Orthorhombic W2Cr3Si from first principles

This crystal was built from WCr2 (I4/mmm) by replacing 25% of the Cr by Mo in an ordered pattern, then replacing Mo by Si.

Our DFT code relaxed the cell in r2SCAN, with our DFT code's soft PAW datasets, plane waves to 500 eV, Gaussian smearing of 0.1 eV. A copy was also relaxed with the hybrid HSE06 (our DFT code) and PBEsol (our DFT code).

Computing times, on virtual CPUs of a shared AMD EPYC server
Method | k-points | One run
r2SCAN (our DFT code) | 9×9×9 | 57 s on 1 CPU
PBEsol (our DFT code) | 9×9×9 | 46 s on 1 CPU
r2SCAN+rVV10 (our DFT code) | 9×9×9 | 41 s on 1 CPU
MS1 (VASP) | 9×9×9 | not given
HSE06 (our DFT code) | 7×7×7 | 40 s on 4 CPUs
HSEsol (our DFT code) | 7×7×7 | 43 s on 4 CPUs
RPA@r2SCAN (VASP) | n/a | not given
One run is the wall time to compute the 6-atom cell from scratch, at fixed geometry with those k-points, plus any analysis of its bands, orbitals and charges, which differs between methods. The RPA's time for a cell covers about twenty starts of its program, on the primitive cell and several k-meshes, which count as one run.

The properties listed below are for a state with no moment on Cr. HSE06 tends to make a metal's bands too wide and its moments too large, so a GGA is often nearer to measurement. The density of states is a broadened average over interpolated bands, and can be 20% or more from the value at the Fermi level itself.

The crystal is orthorhombic (Amm2). Its primitive cell in fractional coordinates:
a, b, c = 4.194, 4.183, 4.914 Å; α, β, γ = 115.19°, 90°, 90°
Si 0 0.3209 0.6417
Cr 0.5 0.8316 0.6633
Cr 0.5 0.1686 0.3372
Cr 0 0.6662 0.3324
W 0 0.0083 0.0166
W 0.5 0.5044 0.0089

Formation energy (eV/atom): r2SCAN gives 0.102, HSE06 gives 0.436, PBEsol gives −0.043
Volume per atom (Å³): r2SCAN gives 13.00, HSE06 gives 12.91, PBEsol gives 12.84
Bulk modulus (GPa): PBEsol gives 271
Density of states at E_F (states/eV per atom): r2SCAN gives 0.61, HSE06 gives 0.25, PBEsol gives 0.69
Shear modulus (GPa): PBEsol gives 108
Debye temperature from elasticity (K): PBEsol gives 428

It has no band gap in r2SCAN, and the states at the Fermi level are mainly Cr d and W d. It has none in HSE06 or HSEsol either. The machine-learned potential MACE-MPA-0 disagrees on the shear modulus, giving 63 GPa.

At 0 K, r2SCAN finds no imaginary vibration at the zone centre. In r2SCAN it is unstable against its elements. The RPA's numerical error is about 5 meV per atom in a crystal with a clear gap and 15 in one without, or at times three times that, so it doesn't resolve smaller differences. Its formation energies count from magnetic elements whose own energies can be 0.1 to 0.2 eV per atom off. In RPA@r2SCAN (VASP), at the r2SCAN geometry, this crystal's formation energy from the elements is 0.020 eV/atom.